Relaxed structures: W2S3Te

A uniaxial stress strained W2S3Te along [11-20]. Positive strain is tensile. The atoms and the rest of the lattice relaxed, so that the only stress is the imposed one.

W2S3Te (P3m1), relaxed in r2SCAN+D3(BJ) (our DFT code):
{"group": "P3m1", "cell": {"a": 3.25, "c": 12.841}, "sites": [["S", "1a", 0, 0, 0.1142], ["S", "1c", "2/3", "1/3", 0.6379], ["S", "1c", "2/3", "1/3", 0.8769], ["Te", "1a", 0, 0, 0.3823], ["W", "1a", 0, 0, 0.7573], ["W", "1c", "2/3", "1/3", 0.2314]]}

W2S3Te (P3m1), relaxed in vdW-DF2 (SIESTA):
{"group": "P3m1", "cell": {"a": 3.4, "c": 13.392}, "sites": [["S", "1a", 0, 0, 0.1148], ["S", "1c", "2/3", "1/3", 0.6427], ["S", "1c", "2/3", "1/3", 0.8761], ["Te", "1a", 0, 0, 0.3782], ["W", "1a", 0, 0, 0.7593], ["W", "1c", "2/3", "1/3", 0.2289]]}

W2S3Te (P3m1), -2% uniaxial strain along [11-20], relaxed in r2SCAN+D3(BJ) (our DFT code):
{"group": "Cm", "cell": {"a": 5.651, "b": 3.185, "c": 12.877, "beta": 90.0}, "sites": [["S", "2a", 0.0022, 0, 0.8863], ["S", "2a", 0.3315, 0, 0.1229], ["S", "2a", 0.3315, 0, 0.3624], ["Te", "2a", 0.0018, 0, 0.6172], ["W", "2a", 0.3337, 0, 0.7686], ["W", "2a", 0.4993, 0.5, 0.2427]]}

W2S3Te (P3m1), -2% uniaxial strain along [11-20], relaxed in rVV10 (our DFT code):
{"group": "Cm", "cell": {"a": 5.742, "b": 3.236, "c": 12.972, "beta": 90.01}, "sites": [["S", "2a", 0.0022, 0, 0.8877], ["S", "2a", 0.3314, 0, 0.1217], ["S", "2a", 0.3315, 0, 0.3629], ["Te", "2a", 0.0018, 0, 0.6162], ["W", "2a", 0.3337, 0, 0.7692], ["W", "2a", 0.4993, 0.5, 0.2424]]}

W2S3Te (P3m1), -2% uniaxial strain along [11-20], relaxed in r2SCAN+rVV10 (our DFT code):
{"group": "Cm", "cell": {"a": 5.657, "b": 3.188, "c": 12.958, "beta": 90.0}, "sites": [["S", "2a", 0.0022, 0, 0.8855], ["S", "2a", 0.3314, 0, 0.1235], ["S", "2a", 0.3314, 0, 0.3618], ["Te", "2a", 0.0019, 0, 0.6179], ["W", "2a", 0.3337, 0, 0.7685], ["W", "2a", 0.4993, 0.5, 0.2427]]}

W2S3Te (P3m1), -2% uniaxial strain along [11-20], relaxed in vdW-DF2 (SIESTA):
{"group": "Cm", "cell": {"a": 5.917, "b": 3.332, "c": 13.433, "beta": 90.06}, "sites": [["S", "2a", 0.0033, 0, 0.8854], ["S", "2a", 0.3304, 0, 0.1239], ["S", "2a", 0.3309, 0, 0.3577], ["Te", "2a", 0.0026, 0, 0.6213], ["W", "2a", 0.3346, 0, 0.7709], ["W", "2a", 0.4983, 0.5, 0.2409]]}

W2S3Te (P3m1), -1% uniaxial strain along [11-20], relaxed in r2SCAN+D3(BJ) (our DFT code):
{"group": "Cm", "cell": {"a": 5.641, "b": 3.218, "c": 12.858, "beta": 90.0}, "sites": [["S", "2a", 0.0011, 0, 0.8861], ["S", "2a", 0.3324, 0, 0.123], ["S", "2a", 0.3324, 0, 0.3622], ["Te", "2a", 0.001, 0, 0.6174], ["W", "2a", 0.3335, 0, 0.7686], ["W", "2a", 0.4996, 0.5, 0.2427]]}

W2S3Te (P3m1), -1% uniaxial strain along [11-20], relaxed in rVV10 (our DFT code):
{"group": "Cm", "cell": {"a": 5.731, "b": 3.269, "c": 12.949, "beta": 90.01}, "sites": [["S", "2a", 0.0012, 0, 0.8875], ["S", "2a", 0.3323, 0, 0.1218], ["S", "2a", 0.3323, 0, 0.3628], ["Te", "2a", 0.001, 0, 0.6163], ["W", "2a", 0.3336, 0, 0.7692], ["W", "2a", 0.4996, 0.5, 0.2424]]}

W2S3Te (P3m1), -1% uniaxial strain along [11-20], relaxed in r2SCAN+rVV10 (our DFT code):
{"group": "Cm", "cell": {"a": 5.646, "b": 3.221, "c": 12.936, "beta": 90.0}, "sites": [["S", "2a", 0.0012, 0, 0.8854], ["S", "2a", 0.3323, 0, 0.1236], ["S", "2a", 0.3324, 0, 0.3617], ["Te", "2a", 0.001, 0, 0.6182], ["W", "2a", 0.3336, 0, 0.7685], ["W", "2a", 0.4996, 0.5, 0.2427]]}

W2S3Te (P3m1), -1% uniaxial strain along [11-20], relaxed in vdW-DF2 (SIESTA):
{"group": "Cm", "cell": {"a": 5.903, "b": 3.366, "c": 13.408, "beta": 90.06}, "sites": [["S", "2a", 0.0021, 0, 0.8852], ["S", "2a", 0.3315, 0, 0.124], ["S", "2a", 0.332, 0, 0.3577], ["Te", "2a", 0.0013, 0, 0.6213], ["W", "2a", 0.3343, 0, 0.7708], ["W", "2a", 0.4989, 0.5, 0.241]]}

W2S3Te (P3m1), +1% uniaxial strain along [11-20], relaxed in r2SCAN+D3(BJ) (our DFT code):
{"group": "Cm", "cell": {"a": 5.618, "b": 3.283, "c": 12.819, "beta": 90.0}, "sites": [["S", "2a", 0.0011, 0, 0.8857], ["S", "2a", 0.1658, 0.5, 0.1232], ["S", "2a", 0.1658, 0.5, 0.3619], ["Te", "2a", 0.0009, 0, 0.6179], ["W", "2a", 0.1668, 0.5, 0.7686], ["W", "2a", 0.4997, 0.5, 0.2427]]}

W2S3Te (P3m1), +1% uniaxial strain along [11-20], relaxed in rVV10 (our DFT code):
{"group": "Cm", "cell": {"a": 5.708, "b": 3.335, "c": 12.901, "beta": 90.01}, "sites": [["S", "2a", 0.0015, 0, 0.8872], ["S", "2a", 0.1653, 0.5, 0.122], ["S", "2a", 0.1654, 0.5, 0.3626], ["Te", "2a", 0.0012, 0, 0.6167], ["W", "2a", 0.1672, 0.5, 0.7692], ["W", "2a", 0.4993, 0.5, 0.2423]]}

W2S3Te (P3m1), +1% uniaxial strain along [11-20], relaxed in r2SCAN+rVV10 (our DFT code):
{"group": "Cm", "cell": {"a": 5.624, "b": 3.286, "c": 12.894, "beta": 90.0}, "sites": [["S", "2a", 0.001, 0, 0.115], ["S", "2a", 0.1658, 0.5, 0.6386], ["S", "2a", 0.1659, 0.5, 0.8761], ["Te", "2a", 0.0008, 0, 0.3815], ["W", "2a", 0.1667, 0.5, 0.2316], ["W", "2a", 0.4998, 0.5, 0.7573]]}

W2S3Te (P3m1), +1% uniaxial strain along [11-20], relaxed in vdW-DF2 (SIESTA):
{"group": "Cm", "cell": {"a": 5.875, "b": 3.434, "c": 13.363, "beta": 90.02}, "sites": [["S", "2a", 0.0008, 0, 0.8849], ["S", "2a", 0.1661, 0.5, 0.1241], ["S", "2a", 0.1662, 0.5, 0.3575], ["Te", "2a", 0.0005, 0, 0.6217], ["W", "2a", 0.1665, 0.5, 0.7709], ["W", "2a", 0.5, 0.5, 0.2409]]}

W2S3Te (P3m1), +2% uniaxial strain along [11-20], relaxed in r2SCAN+D3(BJ) (our DFT code):
{"group": "Cm", "cell": {"a": 5.606, "b": 3.315, "c": 12.799, "beta": 90.01}, "sites": [["S", "2a", 0.0027, 0, 0.8855], ["S", "2a", 0.1643, 0.5, 0.1233], ["S", "2a", 0.1644, 0.5, 0.3618], ["Te", "2a", 0.0023, 0, 0.6181], ["W", "2a", 0.1674, 0.5, 0.7686], ["W", "2a", 0.4989, 0.5, 0.2426]]}

W2S3Te (P3m1), +2% uniaxial strain along [11-20], relaxed in rVV10 (our DFT code):
{"group": "Cm", "cell": {"a": 5.695, "b": 3.368, "c": 12.878, "beta": 90.03}, "sites": [["S", "2a", 0.0029, 0, 0.8871], ["S", "2a", 0.1641, 0.5, 0.1221], ["S", "2a", 0.1643, 0.5, 0.3624], ["Te", "2a", 0.0023, 0, 0.6169], ["W", "2a", 0.1675, 0.5, 0.7692], ["W", "2a", 0.4988, 0.5, 0.2423]]}

W2S3Te (P3m1), +2% uniaxial strain along [11-20], relaxed in r2SCAN+rVV10 (our DFT code):
{"group": "Cm", "cell": {"a": 5.612, "b": 3.318, "c": 12.872, "beta": 90.01}, "sites": [["S", "2a", 0.0027, 0, 0.8849], ["S", "2a", 0.1642, 0.5, 0.1239], ["S", "2a", 0.1644, 0.5, 0.3613], ["Te", "2a", 0.0023, 0, 0.6188], ["W", "2a", 0.1675, 0.5, 0.7685], ["W", "2a", 0.4989, 0.5, 0.2427]]}

W2S3Te (P3m1), +2% uniaxial strain along [11-20], relaxed in vdW-DF2 (SIESTA):
{"group": "Cm", "cell": {"a": 5.861, "b": 3.468, "c": 13.333, "beta": 90.09}, "sites": [["S", "2a", 0.004, 0, 0.8847], ["S", "2a", 0.163, 0.5, 0.1243], ["S", "2a", 0.1638, 0.5, 0.3575], ["Te", "2a", 0.003, 0, 0.6217], ["W", "2a", 0.1685, 0.5, 0.7709], ["W", "2a", 0.4977, 0.5, 0.2409]]}

W2S3Te (P3m1), +2% uniaxial strain along [11-20], other dimensions held, relaxed in r2SCAN+D3(BJ) (our DFT code):
{"group": "Cm", "cell": {"a": 5.63, "b": 3.315, "c": 12.839, "beta": 90.0}, "sites": [["S", "2a", 0.0021, 0, 0.115], ["S", "2a", 0.1648, 0.5, 0.6387], ["S", "2a", 0.1648, 0.5, 0.8762], ["Te", "2a", 0.0019, 0, 0.3813], ["W", "2a", 0.1672, 0.5, 0.2314], ["W", "2a", 0.4992, 0.5, 0.7574]]}

W2S3Te (P3m1), +2% uniaxial strain along [11-20], other dimensions held, relaxed in rVV10 (our DFT code):
{"group": "Cm", "cell": {"a": 5.719, "b": 3.368, "c": 12.925, "beta": 90.0}, "sites": [["S", "2a", 0.0021, 0, 0.1136], ["S", "2a", 0.1648, 0.5, 0.6381], ["S", "2a", 0.1648, 0.5, 0.8774], ["Te", "2a", 0.0019, 0, 0.3825], ["W", "2a", 0.1672, 0.5, 0.2308], ["W", "2a", 0.4991, 0.5, 0.7577]]}

W2S3Te (P3m1), +2% uniaxial strain along [11-20], other dimensions held, relaxed in r2SCAN+rVV10 (our DFT code):
{"group": "Cm", "cell": {"a": 5.635, "b": 3.318, "c": 12.915, "beta": 90.0}, "sites": [["S", "2a", 0.002, 0, 0.1157], ["S", "2a", 0.1649, 0.5, 0.6392], ["S", "2a", 0.1649, 0.5, 0.8756], ["Te", "2a", 0.0018, 0, 0.3806], ["W", "2a", 0.1672, 0.5, 0.2316], ["W", "2a", 0.4992, 0.5, 0.7573]]}

W2S3Te (P3m1), +2% uniaxial strain along [11-20], other dimensions held, relaxed in vdW-DF2 (SIESTA):
{"group": "Cm", "cell": {"a": 5.888, "b": 3.468, "c": 13.379, "beta": 90.0}, "sites": [["S", "2a", 0.0021, 0, 0.1158], ["S", "2a", 0.1648, 0.5, 0.6432], ["S", "2a", 0.1648, 0.5, 0.8753], ["Te", "2a", 0.002, 0, 0.3775], ["W", "2a", 0.1673, 0.5, 0.229], ["W", "2a", 0.4989, 0.5, 0.7592]]}
